Relaxed structures: TaNbW2O8

In TaNbW2O8, a fraction x of the O atoms was replaced by S. Every composition used one cell of 12 atoms with 8 of these sites, and the atoms and the lattice relaxed.

TaNbW2O8 (Cmm2), relaxed in PBE (CP2K):
{"group": "Cmm2", "cell": {"a": 6.983, "b": 6.991, "c": 5.723}, "sites": [["Nb", "2a", 0, 0, 0.5165], ["O", "4d", 0.2066, 0, 0.24], ["O", "4d", 0.2234, 0, 0.7621], ["O", "4e", 0, 0.2794, 0.002], ["O", "4e", 0, 0.3003, 0.5032], ["Ta", "2b", 0, 0.5, 0.2304], ["W", "2a", 0, 0, 0.9753], ["W", "2b", 0, 0.5, 0.7632]]}

TaNbW2S2O6 (Cm), relaxed in PBEsol (VASP):
{"group": "Cm", "cell": {"a": 7.752, "b": 6.648, "c": 6.045, "beta": 90.3}, "sites": [["Nb", "2a", 0.0039, 0, 0.5239], ["O", "2a", 0.2046, 0, 0.7536], ["O", "2a", 0.3088, 0.5, 0.2416], ["O", "4b", 0.4893, 0.2067, 0.0148], ["O", "4b", 0.4946, 0.189, 0.4925], ["S", "2a", 0.2194, 0, 0.2455], ["S", "2a", 0.2607, 0.5, 0.7529], ["Ta", "2a", 0.0606, 0.5, 0.2391], ["W", "2a", 0.0034, 0, 0.9667], ["W", "2a", 0.4709, 0, 0.7621]]}

TaNbW2S2O6 (Cm), relaxed in PBE (CP2K):
{"group": "Cm", "cell": {"a": 7.805, "b": 6.682, "c": 6.128, "beta": 90.15}, "sites": [["Nb", "2a", 0.0054, 0, 0.5271], ["O", "2a", 0.2065, 0, 0.7579], ["O", "2a", 0.3022, 0.5, 0.24], ["O", "4b", 0.491, 0.2056, 0.014], ["O", "4b", 0.4949, 0.1863, 0.492], ["S", "2a", 0.2172, 0, 0.2444], ["S", "2a", 0.2618, 0.5, 0.7542], ["Ta", "2a", 0.0587, 0.5, 0.2385], ["W", "2a", 0.0043, 0, 0.9661], ["W", "2a", 0.4722, 0, 0.7598]]}

TaNbW2S5O3 (Cm), relaxed in PBEsol (VASP):
{"group": "Cm", "cell": {"a": 7.14, "b": 8.414, "c": 6.321, "beta": 90.58}, "sites": [["Nb", "2a", 0.0478, 0, 0.4703], ["O", "2a", 0.2075, 0.5, 0.0017], ["O", "2a", 0.2684, 0, 0.989], ["O", "2a", 0.3191, 0, 0.5056], ["S", "2a", 0.202, 0.5, 0.4989], ["S", "4b", 0.4943, 0.279, 0.2403], ["S", "4b", 0.4983, 0.2939, 0.7541], ["Ta", "2a", 0.4901, 0, 0.7976], ["W", "2a", 0.4881, 0, 0.2233], ["W", "2a", 0.4919, 0.5, 0.0249]]}

TaNbW2S5O3 (Cm), relaxed in PBE (CP2K):
{"group": "Cm", "cell": {"a": 7.201, "b": 8.48, "c": 6.396, "beta": 90.55}, "sites": [["Nb", "2a", 0.0476, 0, 0.4686], ["O", "2a", 0.2067, 0.5, 0.0004], ["O", "2a", 0.2697, 0, 0.9907], ["O", "2a", 0.3193, 0, 0.5059], ["S", "2a", 0.1999, 0.5, 0.4995], ["S", "4b", 0.4947, 0.2794, 0.2384], ["S", "4b", 0.4978, 0.2947, 0.755], ["Ta", "2a", 0.4904, 0, 0.8006], ["W", "2a", 0.4886, 0, 0.2234], ["W", "2a", 0.4928, 0.5, 0.024]]}

TaNbW2S7O (Cm), unstable to distortion according to a learned potential, relaxed in PBEsol (VASP):
{"group": "Cm", "cell": {"a": 7.915, "b": 8.339, "c": 6.563, "beta": 90.85}, "sites": [["Nb", "2a", 0.4919, 0.5, 0.5319], ["O", "2a", 0.2852, 0, 0.9936], ["S", "2a", 0.1811, 0.5, 0.5033], ["S", "2a", 0.2252, 0.5, 0.9991], ["S", "2a", 0.2991, 0, 0.5011], ["S", "4b", 0.4992, 0.3016, 0.2414], ["S", "4b", 0.4999, 0.283, 0.7601], ["Ta", "2a", 0.4879, 0, 0.2049], ["W", "2a", 0.0393, 0, 0.9743], ["W", "2a", 0.492, 0, 0.7889]]}

TaNbW2S7O (Cm), unstable to distortion according to a learned potential, relaxed in PBE (CP2K):
{"group": "Cm", "cell": {"a": 7.997, "b": 8.412, "c": 6.641, "beta": 90.93}, "sites": [["Nb", "2a", 0.4909, 0.5, 0.5338], ["O", "2a", 0.2848, 0, 0.9929], ["S", "2a", 0.1798, 0.5, 0.5028], ["S", "2a", 0.2227, 0.5, 0.999], ["S", "2a", 0.3001, 0, 0.5011], ["S", "4b", 0.0001, 0.1974, 0.2401], ["S", "4b", 0.0006, 0.2165, 0.7616], ["Ta", "2a", 0.4875, 0, 0.204], ["W", "2a", 0.0413, 0, 0.9745], ["W", "2a", 0.4915, 0, 0.7884]]}

TaNbW2S8 (Cmm2), relaxed in PBEsol (VASP):
{"group": "Cmm2", "cell": {"a": 8.324, "b": 8.336, "c": 6.63}, "sites": [["Nb", "2a", 0, 0, 0.525], ["S", "4d", 0.196, 0, 0.2421], ["S", "4d", 0.2174, 0, 0.7496], ["S", "4e", 0, 0.2829, 0.001], ["S", "4e", 0, 0.3054, 0.5075], ["Ta", "2b", 0, 0.5, 0.2263], ["W", "2a", 0, 0, 0.9656], ["W", "2b", 0, 0.5, 0.7827]]}

TaNbW2S8 (Cmm2), relaxed in PBE (CP2K):
{"group": "Cmm2", "cell": {"a": 8.403, "b": 8.415, "c": 6.719}, "sites": [["Nb", "2a", 0, 0, 0.5271], ["S", "4d", 0.195, 0, 0.2418], ["S", "4d", 0.2166, 0, 0.7522], ["S", "4e", 0, 0.2842, 0.9997], ["S", "4e", 0, 0.3082, 0.5065], ["Ta", "2b", 0, 0.5, 0.2238], ["W", "2a", 0, 0, 0.9666], ["W", "2b", 0, 0.5, 0.7822]]}
